CuInSSe (Cc)

This crystal was modelled from CuGaSSe (Cc; itself made from CuGaSe2 by substitution) by replacing Ga by In.

The geometry is from PBEsol (GPAW, 550 eV cutoff) under symmetry constraints. Single-point runs followed with the hybrid HSE06 (VASP). Values from PBE+U (VASP; U = 5.2 eV on Cu d) follow a separate relaxation.

Computing times, on virtual CPUs of a shared server
Method | k-points | One run
PBEsol (GPAW) | 5×5×5 | 2.9 min on 2 CPUs
PBE+U (VASP) | 5×5×5 | not given
r2SCAN (VASP) | 5×5×5 | not given
HSE06 (VASP) | 3×3×3 | not given
One run is the wall time to compute the 8-atom cell from scratch, at fixed geometry with those k-points, plus any analysis of its bands, orbitals and charges, which differs between methods.

The formation energy's elemental references include the S8 molecule.

Band gap (eV): PBEsol gives 0.05, HSE06 gives 1.03, PBE+U gives 0.32
Formation energy (eV/atom): PBEsol gives −0.467
Volume per atom (Å³): PBEsol gives 22.39, PBE+U gives 23.67
Harmonic-mean electron mass (m_e): PBE+U gives 0.054
Harmonic-mean hole mass (m_e): PBE+U gives 0.29

The PBEsol gap is so narrow that the bands may be crossed or inverted.

A sample of this composition has been made, with a cell that fits I-42d (Valencia-Gálvez et al., 2016).

At 0 K, the machine-learned potential SevenNet-0 finds no imaginary vibration in a supercell of 64 atoms.

data_CuInSSe
_symmetry_space_group_name_H-M 'Cc'
_symmetry_Int_Tables_number 9
_cell_length_a 7.952
_cell_length_b 7.958
_cell_length_c 6.918
_cell_angle_alpha 90
_cell_angle_beta 125.07
_cell_angle_gamma 90
loop_
_atom_site_label
_atom_site_fract_x
_atom_site_fract_y
_atom_site_fract_z
S1 0.2669 0.3886 0.2502
Cu1 0.365 0.3908 0.0004
In1 0.3836 0.1292 0.4996
Se1 0.2345 0.1435 0.7497

In has 2 S at 2.50 and 2 Se at 2.60 Å; Cu has 2 S at 2.27 and 2 Se at 2.42 to 2.43 Å.